Relaxed structures: HfTaNb2N4

In HfTaNb2N4, every Ta atom was replaced by V, Zr or W. Each began in the structure of HfTaNb2N4, and the atoms and the lattice relaxed within its symmetry.

HfTaNb2N4 (P-6m2), relaxed in PBEsol (our DFT code):
{"group": "P-6m2", "cell": {"a": 2.987, "c": 11.028}, "sites": [["Hf", "1a", 0, 0, 0], ["N", "2i", "2/3", "1/3", 0.1292], ["N", "2i", "2/3", "1/3", 0.3765], ["Nb", "2h", "1/3", "2/3", 0.2499], ["Ta", "1b", 0, 0, 0.5]]}

HfTaNb2N4 (P-6m2), relaxed in PBE (VASP):
{"group": "P-6m2", "cell": {"a": 3.022, "c": 11.179}, "sites": [["Hf", "1a", 0, 0, 0], ["N", "2i", "2/3", "1/3", 0.1274], ["N", "2i", "2/3", "1/3", 0.3773], ["Nb", "2h", "1/3", "2/3", 0.2494], ["Ta", "1b", 0, 0, 0.5]]}

HfTaNb2N4 (P-6m2), relaxed in r2SCAN (our DFT code):
{"group": "P-6m2", "cell": {"a": 2.998, "c": 11.15}, "sites": [["Hf", "1a", 0, 0, 0], ["N", "2i", "2/3", "1/3", 0.1288], ["N", "2i", "2/3", "1/3", 0.3766], ["Nb", "2h", "1/3", "2/3", 0.2496], ["Ta", "1b", 0, 0, 0.5]]}

HfVNb2N4 (P-6m2), relaxed in PBE (VASP):
{"group": "P-6m2", "cell": {"a": 2.991, "c": 10.926}, "sites": [["Hf", "1a", 0, 0, 0], ["N", "2i", "2/3", "1/3", 0.1303], ["N", "2i", "2/3", "1/3", 0.3845], ["Nb", "2h", "1/3", "2/3", 0.256], ["V", "1b", 0, 0, 0.5]]}

HfVNb2N4 (P-6m2), relaxed in r2SCAN (our DFT code):
{"group": "P-6m2", "cell": {"a": 2.966, "c": 10.896}, "sites": [["Hf", "1a", 0, 0, 0], ["N", "2i", "2/3", "1/3", 0.1317], ["N", "2i", "2/3", "1/3", 0.384], ["Nb", "2h", "1/3", "2/3", 0.2563], ["V", "1b", 0, 0, 0.5]]}

HfZrNb2N4 (P-6m2), relaxed in PBE (VASP):
{"group": "P-6m2", "cell": {"a": 3.07, "c": 11.155}, "sites": [["Hf", "1a", 0, 0, 0], ["N", "2i", "2/3", "1/3", 0.1262], ["N", "2i", "2/3", "1/3", 0.3699], ["Nb", "2h", "1/3", "2/3", 0.2491], ["Zr", "1b", 0, 0, 0.5]]}

HfWNb2N4 (P-6m2), relaxed in PBE (VASP):
{"group": "P-6m2", "cell": {"a": 3.0, "c": 11.202}, "sites": [["Hf", "1a", 0, 0, 0], ["N", "2i", "2/3", "1/3", 0.1288], ["N", "2i", "2/3", "1/3", 0.3821], ["Nb", "2h", "1/3", "2/3", 0.2498], ["W", "1b", 0, 0, 0.5]]}

HfZrNb2N4 (P-6m2), held on the lattice of HfTaNb2N4, relaxed in PBEsol (our DFT code):
{"group": "P-6m2", "cell": {"a": 2.987, "c": 11.028}, "sites": [["Hf", "1a", 0, 0, 0], ["N", "2i", "2/3", "1/3", 0.128], ["N", "2i", "2/3", "1/3", 0.369], ["Nb", "2h", "1/3", "2/3", 0.2493], ["Zr", "1b", 0, 0, 0.5]]}

HfZrNb2N4 (P-6m2), held on the lattice of HfTaNb2N4, relaxed in PBE (VASP):
{"group": "P-6m2", "cell": {"a": 3.022, "c": 11.178}, "sites": [["Hf", "1a", 0, 0, 0], ["N", "2i", "2/3", "1/3", 0.1263], ["N", "2i", "2/3", "1/3", 0.37], ["Nb", "2h", "1/3", "2/3", 0.2491], ["Zr", "1b", 0, 0, 0.5]]}

HfZrNb2N4 (P-6m2), held on the lattice of HfTaNb2N4, relaxed in r2SCAN (our DFT code):
{"group": "P-6m2", "cell": {"a": 2.998, "c": 11.15}, "sites": [["Hf", "1a", 0, 0, 0], ["N", "2i", "2/3", "1/3", 0.1275], ["N", "2i", "2/3", "1/3", 0.3687], ["Nb", "2h", "1/3", "2/3", 0.249], ["Zr", "1b", 0, 0, 0.5]]}
